Relaxed structures: MnFeCo2Ni4

In MnFeCo2Ni4, one Co atom in 8 (next to 4 Mn and 8 Ni) was replaced by Ru, Ir or Pt. All runs used one cell of 32 atoms, in which the atoms and the lattice relaxed.

MnFeCo2Ni4 (P4/mmm), spin-polarized, relaxed in PBEsol:
{"group": "P4/mmm", "cell": {"a": 3.464, "c": 7.101}, "sites": [["Co", "1c", 0.5, 0.5, 0], ["Co", "1d", 0.5, 0.5, 0.5], ["Fe", "1b", 0, 0, 0.5], ["Mn", "1a", 0, 0, 0], ["Ni", "4i", 0, 0.5, 0.2525]]}

Ru substituting for Co (next to 4 Mn and 8 Ni) in MnFeCo2Ni4 (P4/mmm), 1 in 8, spin-polarized, relaxed in PBEsol:
{"group": "I4/mmm", "cell": {"a": 6.94, "c": 14.28}, "sites": [["Co", "2a", 0, 0, 0], ["Co", "4c", 0, 0.5, 0], ["Co", "4d", 0, 0.5, 0.25], ["Co", "4e", 0, 0, 0.2496], ["Fe", "8f", 0.25, 0.25, 0.25], ["Mn", "8h", 0.2488, 0.2488, 0], ["Ni", "16n", 0, 0.2494, 0.1261], ["Ni", "16n", 0, 0.2525, 0.3722], ["Ru", "2b", 0, 0, 0.5]]}

Ru substituting for Co (next to 4 Mn and 8 Ni) in MnFeCo2Ni4 (P4/mmm), 1 in 8, spin-polarized, relaxed in r2SCAN:
{"group": "I4/mmm", "cell": {"a": 7.1, "c": 14.226}, "sites": [["Co", "2b", 0, 0, 0.5], ["Co", "4c", 0, 0.5, 0], ["Co", "4d", 0, 0.5, 0.25], ["Co", "4e", 0, 0, 0.25], ["Fe", "8f", 0.25, 0.25, 0.25], ["Mn", "8h", 0.2478, 0.2478, 0.5], ["Ni", "16n", 0, 0.2499, 0.3727], ["Ni", "16n", 0, 0.2528, 0.1284], ["Ru", "2a", 0, 0, 0]]}

Ir substituting for Co (next to 4 Mn and 8 Ni) in MnFeCo2Ni4 (P4/mmm), 1 in 8, spin-polarized, relaxed in PBEsol:
{"group": "I4/mmm", "cell": {"a": 6.959, "c": 14.268}, "sites": [["Co", "2a", 0, 0, 0], ["Co", "4c", 0, 0.5, 0], ["Co", "4d", 0, 0.5, 0.25], ["Co", "4e", 0, 0, 0.2494], ["Fe", "8f", 0.25, 0.25, 0.25], ["Ir", "2b", 0, 0, 0.5], ["Mn", "8h", 0.2463, 0.2463, 0], ["Ni", "16n", 0, 0.2493, 0.1266], ["Ni", "16n", 0, 0.2529, 0.372]]}

Pt substituting for Co (next to 4 Mn and 8 Ni) in MnFeCo2Ni4 (P4/mmm), 1 in 8, spin-polarized, relaxed in PBEsol:
{"group": "I4/mmm", "cell": {"a": 6.977, "c": 14.25}, "sites": [["Co", "2b", 0, 0, 0.5], ["Co", "4c", 0, 0.5, 0], ["Co", "4d", 0, 0.5, 0.25], ["Co", "4e", 0, 0, 0.2499], ["Fe", "8f", 0.25, 0.25, 0.25], ["Mn", "8h", 0.2433, 0.2433, 0.5], ["Ni", "16n", 0, 0.249, 0.3728], ["Ni", "16n", 0, 0.2542, 0.1284], ["Pt", "2a", 0, 0, 0]]}

Pt substituting for Co (next to 4 Mn and 8 Ni) in MnFeCo2Ni4 (P4/mmm), 1 in 8, spin-polarized, relaxed in r2SCAN:
{"group": "I4/mmm", "cell": {"a": 7.1, "c": 14.281}, "sites": [["Co", "2a", 0, 0, 0], ["Co", "4c", 0, 0.5, 0], ["Co", "4d", 0, 0.5, 0.25], ["Co", "4e", 0, 0, 0.2487], ["Fe", "8f", 0.25, 0.25, 0.25], ["Mn", "8h", 0.2443, 0.2443, 0], ["Ni", "16n", 0, 0.2499, 0.1286], ["Ni", "16n", 0, 0.2527, 0.3703], ["Pt", "2b", 0, 0, 0.5]]}
